Relaxed structures: MgZnGe2O6

The amount of Ga in MgZnGe2O6 was varied, by putting it in place of one Ge atom (site 2 of 2) in cells of 40 and 20 atoms. In each cell the atoms and the lattice relaxed.

Ga substituting for Ge (site 2 of 2) in MgZnGe2O6 (R3), 12.5% Ga, spin-polarized, relaxed in PBE (VASP):
{"group": "R3", "cell": {"a": 10.08, "c": 13.98}, "sites": [["Ga", "3a", 0, 0, 0.8487], ["Ge", "3a", 0, 0, 0.1537], ["Ge", "9b", 0.1668, 0.8326, 0.1775], ["Ge", "9b", 0.1673, 0.8327, 0.4866], ["Mg", "3a", 0, 0, 0.3596], ["Mg", "9b", 0.1674, 0.8326, 0.6921], ["O", "9b", 0.0071, 0.1863, 0.5785], ["O", "9b", 0.008, 0.6886, 0.5777], ["O", "9b", 0.0165, 0.1585, 0.2455], ["O", "9b", 0.0198, 0.3444, 0.0919], ["O", "9b", 0.0198, 0.8449, 0.0914], ["O", "9b", 0.1565, 0.6752, 0.0914], ["O", "9b", 0.1626, 0.1512, 0.7555], ["O", "9b", 0.1764, 0.4825, 0.5807], ["Zn", "3a", 0, 0, 0.64], ["Zn", "9b", 0.1655, 0.3337, 0.9638]]}

Ga substituting for Ge (site 2 of 2) in MgZnGe2O6 (R3), 25% Ga, spin-polarized, relaxed in PBE (VASP):
20
Lattice="-2.5233 4.3705 0 -2.5233 -4.3705 0 2.5233 -1.4568 9.3338" pbc="T T T"
Zn -2.523 -1.457 0.395
O -1.526 -3.033 1.244
O -1.657 0.195 1.244
O -1.864 2.838 1.244
Ge 0 0 2.171
Ge -2.523 1.457 2.514
O -0.683 -1.384 3.387
O -3.507 0.101 3.387
O -0.857 1.283 3.387
Mg -2.523 -1.457 4.315
Zn 0 0 5.144
O -1.723 -2.708 5.878
O 1.04 -1.524 5.878
O -1.84 -0.138 5.878
Ga 0 -2.914 6.814
Ge -2.523 -1.457 7.213
O -0.706 -4.331 8.089
O -0.875 -1.594 8.089
O -0.943 1.554 8.089
Mg 0 0 8.978
